Relaxed structures: K3SiTe3

In K3SiTe3, every K atom was replaced by Na or Rb. Each began in the structure of K3SiTe3, and the atoms and the lattice relaxed within its symmetry.

K3SiTe3 (C2/m), relaxed in PBEsol (VASP):
{"group": "C2/m", "cell": {"a": 9.575, "b": 13.6, "c": 8.779, "beta": 116.87}, "sites": [["K", "4e", 0.25, 0.25, 0], ["K", "4h", 0, 0.1568, 0.5], ["K", "4i", 0.2054, 0.5, 0.6742], ["Si", "4i", 0.1085, 0.5, 0.1394], ["Te", "4i", 0.1359, 0, 0.881], ["Te", "8j", 0.0987, 0.3485, 0.2995]]}

Na3SiTe3 (C2/m), relaxed in r2SCAN (VASP):
{"group": "C2/m", "cell": {"a": 9.076, "b": 13.0, "c": 8.428, "beta": 119.47}, "sites": [["Na", "4e", 0.25, 0.25, 0], ["Na", "4h", 0, 0.1499, 0.5], ["Na", "4i", 0.1995, 0.5, 0.6767], ["Si", "4i", 0.1128, 0.5, 0.1486], ["Te", "4i", 0.12, 0, 0.8723], ["Te", "8j", 0.1027, 0.3418, 0.3113]]}

Na3SiTe3 (C2/m), relaxed in HSE06 (VASP):
{"group": "C2/m", "cell": {"a": 9.098, "b": 13.043, "c": 8.403, "beta": 119.51}, "sites": [["Na", "4e", 0.25, 0.25, 0], ["Na", "4h", 0, 0.1473, 0.5], ["Na", "4i", 0.1997, 0.5, 0.6756], ["Si", "4i", 0.1133, 0.5, 0.1482], ["Te", "4i", 0.1228, 0, 0.8761], ["Te", "8j", 0.1051, 0.3428, 0.3122]]}

Rb3SiTe3 (C2/m), relaxed in r2SCAN (VASP):
{"group": "C2/m", "cell": {"a": 9.991, "b": 14.261, "c": 9.164, "beta": 116.69}, "sites": [["Rb", "4e", 0.25, 0.25, 0], ["Rb", "4h", 0, 0.1634, 0.5], ["Rb", "4i", 0.2129, 0.5, 0.6768], ["Si", "4i", 0.1042, 0.5, 0.1357], ["Te", "4i", 0.1468, 0, 0.8765], ["Te", "8j", 0.0936, 0.3556, 0.2904]]}

Rb3SiTe3 (C2/m), relaxed in HSE06 (VASP):
{"group": "C2/m", "cell": {"a": 10.021, "b": 14.34, "c": 9.181, "beta": 116.93}, "sites": [["Rb", "4e", 0.25, 0.25, 0], ["Rb", "4h", 0, 0.1629, 0.5], ["Rb", "4i", 0.2115, 0.5, 0.6772], ["Si", "4i", 0.1037, 0.5, 0.1353], ["Te", "4i", 0.1494, 0, 0.8767], ["Te", "8j", 0.0939, 0.357, 0.2895]]}

Rb3SiTe3 (C2/m), held on the lattice of K3SiTe3, relaxed in PBEsol (VASP):
{"group": "C2/m", "cell": {"a": 9.575, "b": 13.6, "c": 8.779, "beta": 116.87}, "sites": [["Rb", "4e", 0.25, 0.25, 0], ["Rb", "4h", 0, 0.1576, 0.5], ["Rb", "4i", 0.2115, 0.5, 0.6741], ["Si", "4i", 0.1083, 0.5, 0.1392], ["Te", "4i", 0.1354, 0, 0.8785], ["Te", "8j", 0.0967, 0.3493, 0.2981]]}

Rb3SiTe3 (C2/m), held on the lattice of K3SiTe3, relaxed in r2SCAN (VASP):
{"group": "C2/m", "cell": {"a": 9.701, "b": 13.76, "c": 8.915, "beta": 117.23}, "sites": [["Rb", "4e", 0.25, 0.25, 0], ["Rb", "4h", 0, 0.1602, 0.5], ["Rb", "4i", 0.2142, 0.5, 0.676], ["Si", "4i", 0.107, 0.5, 0.1385], ["Te", "4i", 0.1385, 0, 0.8756], ["Te", "8j", 0.0958, 0.3512, 0.2956]]}

Rb3SiTe3 (C2/m), held on the lattice of K3SiTe3, relaxed in HSE06 (VASP):
{"group": "C2/m", "cell": {"a": 9.732, "b": 13.847, "c": 8.93, "beta": 117.37}, "sites": [["Rb", "4e", 0.25, 0.25, 0], ["Rb", "4h", 0, 0.1609, 0.5], ["Rb", "4i", 0.2141, 0.5, 0.6764], ["Si", "4i", 0.1065, 0.5, 0.1382], ["Te", "4i", 0.1409, 0, 0.8756], ["Te", "8j", 0.0958, 0.3526, 0.2947]]}
